Relaxed structures: CeOBiS2

Films of CeOBiS2 were cut with (100) or (101) faces. Each has the bulk's composition, and bare surfaces. The in-plane lattice was held at the bulk's, and all atoms relaxed.

CeOBiS2 (P4/nmm), spin-polarized, relaxed in PBEsol:
{"group": "P4/nmm", "origin": 2, "cell": {"a": 3.958, "c": 13.398}, "sites": [["Bi", "2c", 0.25, 0.25, 0.3787], ["Ce", "2c", 0.25, 0.25, 0.9081], ["O", "2a", 0.25, 0.75, 0], ["S", "2c", 0.25, 0.25, 0.1847], ["S", "2c", 0.25, 0.25, 0.6103]]}

The (100) surface of CeOBiS2 (P4/nmm), 8.1 Å film, spin-polarized, relaxed in PBEsol:
20
Lattice="3.9577 0 0 0 13.3981 0 0 0 19.0657" pbc="T T F"
S 0 2.212 6.414
Bi 0 4.687 6.399
O 1.979 12.616 6.71
S 0 8.701 6.765
Ce 0 11.618 7.134
Ce 1.979 1.012 8.213
S 1.979 5.276 8.186
Bi 1.979 8.257 8.534
O 0 13.243 8.58
S 1.979 10.813 9.13
S 0 2.586 9.936
O 1.979 0.155 10.486
Bi 0 5.141 10.532
S 0 8.122 10.879
Ce 0 12.386 10.852
Ce 1.979 1.78 11.932
S 1.979 4.697 12.301
O 0 0.782 12.356
Bi 1.979 8.711 12.667
S 1.979 11.186 12.651

The (101) surface of CeOBiS2 (P4/nmm), 7.8 Å film, spin-polarized, relaxed in PBEsol:
20
Lattice="13.9705 0 0 0 3.9577 0 0 0 19.6764" pbc="T T F"
S 4.471 0 6.715
Ce 11.736 1.979 7.008
O 12.686 0 7.052
Bi 7.142 0 7.244
S 1.192 1.979 7.891
S 9.844 0 8.039
Bi 3.72 1.979 8.395
O 12.346 1.979 8.999
S 6.793 1.979 9.091
Ce 13.669 0 9.262
Ce 10.359 1.979 10.415
S 3.265 0 10.586
O 11.682 0 10.678
Bi 6.338 0 11.281
S 0.214 1.979 11.637
S 8.866 0 11.786
Bi 2.916 1.979 12.433
O 11.342 1.979 12.624
Ce 12.293 0 12.668
S 5.587 1.979 12.961
